Relaxed structures: SnS2

In SnS2, one Sn atom in 18 was replaced by Mn or Au. All runs used one cell of 54 atoms, in which the atoms and the lattice relaxed.

Mn substituting for Sn in SnS2 (P63mc), 1 in 18, spin-polarized, relaxed in r2SCAN+rVV10:
{"group": "P3m1", "cell": {"a": 10.944, "c": 11.928}, "sites": [["Mn", "1a", 0, 0, 0.9996], ["S", "1a", 0, 0, 0.377], ["S", "1b", "1/3", "2/3", 0.3772], ["S", "1c", "2/3", "1/3", 0.377], ["S", "3d", 0.1036, 0.2072, 0.8837], ["S", "3d", 0.1105, 0.5553, 0.877], ["S", "3d", 0.2068, 0.1034, 0.1164], ["S", "3d", 0.222, 0.4441, 0.6231], ["S", "3d", 0.2223, 0.4446, 0.1224], ["S", "3d", 0.2225, 0.1112, 0.6232], ["S", "3d", 0.4445, 0.2223, 0.8777], ["S", "3d", 0.5553, 0.1106, 0.1232], ["S", "3d", 0.5556, 0.1112, 0.6229], ["S", "6e", 0, 0.3331, 0.3767], ["Sn", "1b", "1/3", "2/3", 0.9988], ["Sn", "1c", "2/3", "1/3", 0.0012], ["Sn", "3d", 0.1109, 0.5554, 0.4999], ["Sn", "3d", 0.111, 0.222, 0.5], ["Sn", "3d", 0.4443, 0.2221, 0.4998], ["Sn", "6e", 0.3312, 0, 0.0001]]}

Mn substituting for Sn in SnS2 (P63mc), 1 in 18, spin-polarized, relaxed in rVV10:
{"group": "P3m1", "cell": {"a": 11.175, "c": 11.689}, "sites": [["Mn", "1a", 0, 0, 0.9992], ["S", "1a", 0, 0, 0.3728], ["S", "1b", "1/3", "2/3", 0.3728], ["S", "1c", "2/3", "1/3", 0.3721], ["S", "3d", 0.1022, 0.2044, 0.8803], ["S", "3d", 0.1103, 0.5551, 0.8721], ["S", "3d", 0.2039, 0.1019, 0.1198], ["S", "3d", 0.2219, 0.4438, 0.6281], ["S", "3d", 0.2224, 0.4447, 0.127], ["S", "3d", 0.2228, 0.1114, 0.628], ["S", "3d", 0.4448, 0.2224, 0.8733], ["S", "3d", 0.5552, 0.1103, 0.1282], ["S", "3d", 0.5557, 0.1114, 0.6275], ["S", "6e", 0.0001, 0.333, 0.3719], ["Sn", "1b", "1/3", "2/3", 0.9976], ["Sn", "1c", "2/3", "1/3", 0.0022], ["Sn", "3d", 0.1107, 0.5554, 0.5001], ["Sn", "3d", 0.1109, 0.2218, 0.5001], ["Sn", "3d", 0.4442, 0.2221, 0.4994], ["Sn", "6e", 0.3307, 0.0001, 0]]}

Au substituting for Sn in SnS2 (P63mc), 1 in 18, spin-polarized, relaxed in r2SCAN+rVV10:
54
Lattice="10.9915 -0.0247 -0.0222 -5.5171 9.5066 0.0222 -0.0266 0.0153 11.9079" pbc="T T T"
Au -0.013 2.114 0.003
Sn 1.81 5.269 0.007
Sn -0.02 8.439 0.03
Sn 3.641 8.44 0.007
Sn 7.313 2.118 0.052
Sn -1.871 5.274 0.075
S 0.019 0.119 1.368
S 1.731 3.084 1.368
S 5.422 3.161 1.459
S 9.068 3.192 1.524
S -0.006 6.334 1.494
S 3.645 6.323 1.468
S 7.272 6.366 1.459
S -1.849 9.495 1.465
S 1.811 9.48 1.494
S -0.024 2.12 4.489
S 3.635 2.11 4.486
S 7.298 2.103 4.477
S -1.865 5.294 4.5
S 1.804 5.275 4.488
S 5.466 5.272 4.487
S -0.035 8.448 4.507
S 3.632 8.442 4.488
S -3.703 8.464 4.508
Sn 9.142 1.045 5.931
Sn 5.478 1.052 5.948
Sn 7.3 4.213 5.944
Sn 1.811 1.061 5.955
Sn -0.027 4.226 5.954
Sn 3.637 4.218 5.951
Sn -1.865 7.396 5.971
Sn 1.803 7.387 5.957
Sn 5.464 7.383 5.951
S -0.017 0.01 7.42
S -1.856 3.178 7.423
S 1.807 3.17 7.42
S 5.472 3.16 7.413
S -3.694 6.347 7.435
S -0.023 6.328 7.428
S 3.634 6.33 7.416
S -1.864 9.504 7.436
S 1.807 9.498 7.428
S 1.873 1.025 10.377
S 5.519 1.056 10.44
S 3.613 4.243 10.428
S 5.431 7.391 10.428
S 9.205 1.13 10.53
S 7.276 4.227 10.457
S -1.848 7.359 10.463
S 1.781 7.4 10.453
S -0.069 4.129 10.552
Sn 3.629 2.099 11.848
Sn 5.444 5.285 11.889
Sn -3.696 8.474 11.87

Au substituting for Sn in SnS2 (P63mc), 1 in 18, spin-polarized, relaxed in rVV10:
54
Lattice="11.2335 -0.028 -0.0274 -5.641 9.7145 0.0274 -0.0333 0.0192 11.669" pbc="T T T"
Sn 1.846 5.382 0.006
Sn -0.023 8.623 0.033
Sn 3.718 8.625 0.006
Sn 7.472 2.164 0.052
Sn -1.916 5.39 0.079
S 0.019 0.128 1.388
S 1.763 3.147 1.388
S 5.537 3.229 1.481
S -0.008 6.471 1.523
S 3.722 6.461 1.491
S 7.428 6.505 1.481
S -1.892 9.702 1.495
S 1.848 9.685 1.523
S 9.25 3.269 1.558
S 7.454 2.147 4.331
S -0.03 2.169 4.346
S 3.708 2.155 4.341
S 1.84 5.386 4.341
S 5.583 5.386 4.34
S 3.712 8.628 4.341
S -1.91 5.413 4.358
S -0.038 8.632 4.368
S -3.79 8.654 4.368
Sn 1.847 1.085 5.835
Sn 5.597 1.075 5.829
Sn 9.343 1.067 5.808
Sn -0.03 4.318 5.835
Sn 3.713 4.309 5.828
Sn 7.457 4.304 5.821
Sn 1.841 7.546 5.837
Sn 5.581 7.544 5.828
Sn -1.91 7.557 5.857
S -1.901 3.249 7.331
S 1.845 3.238 7.328
S 5.589 3.23 7.317
S -3.78 6.487 7.345
S -0.023 6.46 7.337
S 3.711 6.467 7.318
S -1.906 9.71 7.349
S 1.85 9.704 7.337
S -5.66 9.725 7.355
S 1.921 1.043 10.102
S 5.635 1.082 10.176
S 3.684 4.338 10.163
S 7.428 4.321 10.192
S -1.897 7.521 10.204
S 1.811 7.564 10.192
S 5.541 7.555 10.163
S 9.4 1.159 10.264
S -0.081 4.223 10.291
Sn 3.701 2.147 11.604
Sn 5.554 5.403 11.646
Sn -3.786 8.663 11.631
Au -0.049 2.18 11.667
